Relaxed structures: C4H7BrINS2

Hydrostatic pressure was applied to C4H7BrINS2. The atoms and the lattice relaxed at each pressure.

C4H7BrINS2 (Cc), at 3 GPa, relaxed in r2SCAN+D3(BJ):
{"group": "Cc", "cell": {"a": 14.425, "b": 5.705, "c": 11.35, "beta": 124.4}, "sites": [["Br", "4a", 0.0579, 0.0809, 0.9265], ["C", "4a", 0.315, 0.3549, 0.8616], ["C", "4a", 0.3396, 0.0835, 0.7157], ["C", "4a", 0.4433, 0.0462, 0.981], ["C", "4a", 0.4766, 0.2136, 0.1016], ["H", "4a", 0.0153, 0.4996, 0.9785], ["H", "4a", 0.0487, 0.1814, 0.628], ["H", "4a", 0.253, 0.1207, 0.63], ["H", "4a", 0.3522, 0.1051, 0.2245], ["H", "4a", 0.396, 0.1673, 0.6932], ["H", "4a", 0.4048, 0.1155, 0.4859], ["H", "4a", 0.4939, 0.1284, 0.1971], ["I", "4a", 0.1459, 0.2097, 0.3216], ["N", "4a", 0.3624, 0.1687, 0.8492], ["S", "4a", 0.2241, 0.4781, 0.2175], ["S", "4a", 0.359, 0.4141, 0.035]]}

C4H7BrINS2 (Cc), at 3 GPa, relaxed in rVV10:
{"group": "Cc", "cell": {"a": 14.408, "b": 5.762, "c": 11.386, "beta": 124.25}, "sites": [["Br", "4a", 0.0587, 0.0888, 0.9297], ["C", "4a", 0.315, 0.356, 0.8603], ["C", "4a", 0.3395, 0.0814, 0.7152], ["C", "4a", 0.4432, 0.047, 0.9818], ["C", "4a", 0.477, 0.2157, 0.1018], ["H", "4a", 0.0157, 0.4972, 0.9798], ["H", "4a", 0.0496, 0.1802, 0.6272], ["H", "4a", 0.2522, 0.118, 0.6295], ["H", "4a", 0.3521, 0.1068, 0.2246], ["H", "4a", 0.3961, 0.1641, 0.6918], ["H", "4a", 0.4035, 0.1124, 0.4874], ["H", "4a", 0.4944, 0.133, 0.1982], ["I", "4a", 0.1452, 0.2071, 0.3216], ["N", "4a", 0.3625, 0.1685, 0.8489], ["S", "4a", 0.2245, 0.4771, 0.2149], ["S", "4a", 0.3584, 0.4175, 0.0342]]}

C4H7BrINS2 (Cc), at 6 GPa, relaxed in r2SCAN+D3(BJ):
{"group": "Cc", "cell": {"a": 13.941, "b": 5.631, "c": 11.031, "beta": 124.49}, "sites": [["Br", "4a", 0.0552, 0.0838, 0.929], ["C", "4a", 0.3138, 0.3564, 0.8605], ["C", "4a", 0.3379, 0.0808, 0.7111], ["C", "4a", 0.4444, 0.0421, 0.9831], ["C", "4a", 0.4791, 0.2118, 0.1067], ["H", "4a", 0.0187, 0.4967, 0.9802], ["H", "4a", 0.054, 0.1837, 0.6335], ["H", "4a", 0.2488, 0.1218, 0.6232], ["H", "4a", 0.3492, 0.1104, 0.2188], ["H", "4a", 0.3971, 0.1643, 0.6892], ["H", "4a", 0.4055, 0.1224, 0.4889], ["H", "4a", 0.497, 0.1271, 0.2051], ["I", "4a", 0.1439, 0.2073, 0.3196], ["N", "4a", 0.3609, 0.165, 0.8479], ["S", "4a", 0.2236, 0.4725, 0.212], ["S", "4a", 0.3587, 0.4171, 0.0383]]}

C4H7BrINS2 (Cc), at 12 GPa, relaxed in r2SCAN+D3(BJ):
{"group": "Cc", "cell": {"a": 13.477, "b": 5.494, "c": 10.703, "beta": 125.46}, "sites": [["Br", "4a", 0.0513, 0.0797, 0.9309], ["C", "4a", 0.311, 0.3577, 0.8582], ["C", "4a", 0.3366, 0.0812, 0.7054], ["C", "4a", 0.4443, 0.0332, 0.9858], ["C", "4a", 0.4823, 0.2073, 0.1136], ["H", "4a", 0.0025, 0.3765, 0.7166], ["H", "4a", 0.0212, 0.489, 0.9827], ["H", "4a", 0.0606, 0.188, 0.6408], ["H", "4a", 0.2458, 0.1335, 0.6117], ["H", "4a", 0.344, 0.1149, 0.2075], ["H", "4a", 0.4029, 0.1666, 0.6925], ["H", "4a", 0.4052, 0.1362, 0.4922], ["I", "4a", 0.1419, 0.2045, 0.317], ["N", "4a", 0.3567, 0.1577, 0.8454], ["S", "4a", 0.2233, 0.4615, 0.2048], ["S", "4a", 0.358, 0.4194, 0.0419]]}

C4H7BrINS2 (Cc), at 12 GPa, relaxed in rVV10:
{"group": "Cc", "cell": {"a": 13.49, "b": 5.545, "c": 10.769, "beta": 125.24}, "sites": [["Br", "4a", 0.0512, 0.0859, 0.9321], ["C", "4a", 0.3109, 0.3579, 0.8574], ["C", "4a", 0.3363, 0.0791, 0.7054], ["C", "4a", 0.4447, 0.0341, 0.9864], ["C", "4a", 0.4825, 0.2091, 0.1132], ["H", "4a", 0.0027, 0.374, 0.7162], ["H", "4a", 0.0219, 0.4898, 0.9832], ["H", "4a", 0.061, 0.1862, 0.64], ["H", "4a", 0.2446, 0.128, 0.6121], ["H", "4a", 0.3451, 0.1163, 0.2089], ["H", "4a", 0.4016, 0.1658, 0.6903], ["H", "4a", 0.4055, 0.1346, 0.4937], ["I", "4a", 0.1414, 0.2035, 0.3178], ["N", "4a", 0.3568, 0.1571, 0.8456], ["S", "4a", 0.224, 0.4621, 0.2037], ["S", "4a", 0.3574, 0.4222, 0.041]]}
